Relaxed structures: NbCrP

Films of NbCrP with (001) faces were cut to different thicknesses. Each has the bulk's composition, and bare surfaces. Indices refer to the conventional cell of the ordered crystal (Pnma). The in-plane lattice was held at the bulk's, and all atoms relaxed.

The (001) surface of NbCrP (Pnma), 3.7 Å film, spin-polarized, relaxed in PBE:
6
Lattice="6.2675 0 0 0 3.5355 0 0 0 15.5466" pbc="T T F"
P 1.455 2.652 6.554
Nb 3.328 0.884 6.802
Cr 5.592 2.652 7.558
Cr 0.676 0.884 7.988
Nb 2.939 2.652 8.744
P 4.813 0.884 8.992
